Relaxed structures: Sn4As3

Films of Sn4As3 with (10-11) faces were cut to different thicknesses. Each has the bulk's composition, and bare surfaces. The in-plane lattice was held at the bulk's, and all atoms relaxed.

Sn4As3 (R-3m), relaxed in PBE:
{"group": "R-3m", "cell": {"a": 4.149, "c": 36.805}, "sites": [["As", "3b", 0, 0, 0.5], ["As", "6c", 0, 0, 0.0702], ["Sn", "6c", 0, 0, 0.2108], ["Sn", "6c", 0, 0, 0.3649]]}

The (10-11) surface of Sn4As3 (R-3m), 3.6 Å film, relaxed in PBE:
7
Lattice="12.501 0.0004 0 -0.6887 4.0915 0 0 0 16.0741" pbc="T T F"
Sn 7.223 1.216 6.781
As 2.756 0.464 7.288
Sn 0.782 2.235 7.485
As 5.562 3.04 8.037
Sn 10.342 3.844 8.589
As 9.056 1.524 8.786
Sn 4.59 0.773 9.293

The (10-11) surface of Sn4As3 (R-3m), 7.2 Å film, relaxed in PBE:
14
Lattice="12.501 0.0004 0 -0.6887 4.0915 0 0 0 19.6506" pbc="T T F"
Sn 7.043 1.185 6.834
As 2.56 0.431 7.078
Sn 0.826 2.243 8.139
As 5.401 3.013 8.137
Sn 10.611 3.89 8.467
As 9.032 1.52 8.867
Sn 3.986 0.671 9.384
Sn 7.138 3.305 10.266
As 2.092 2.456 10.783
Sn 0.513 0.086 11.184
As 5.723 0.963 11.513
Sn 10.297 1.733 11.512
As 8.564 3.545 12.573
Sn 4.08 2.79 12.817

The (10-11) surface of Sn4As3 (R-3m), 10.7 Å film, relaxed in PBE:
21
Lattice="12.501 0.0004 0 -0.6887 4.0915 0 0 0 23.2271" pbc="T T F"
As 2.835 0.477 6.598
Sn 7.773 1.308 7.279
Sn 0.956 2.265 7.419
As 5.791 3.078 8.13
Sn 10.651 3.896 8.553
Sn 4.193 0.706 8.976
As 9.454 1.591 9.597
As 1.899 2.423 10.02
Sn 6.946 3.273 10.63
Sn 0.727 0.122 10.966
As 5.562 0.936 11.614
Sn 10.396 1.75 12.261
Sn 3.488 2.691 12.597
As 8.536 3.54 13.207
As 1.669 0.281 13.63
Sn 6.931 1.167 14.252
Sn -0.216 2.067 14.674
As 4.644 2.885 15.097
Sn 9.479 3.699 15.808
Sn 3.351 0.564 15.948
As 8.289 1.395 16.629
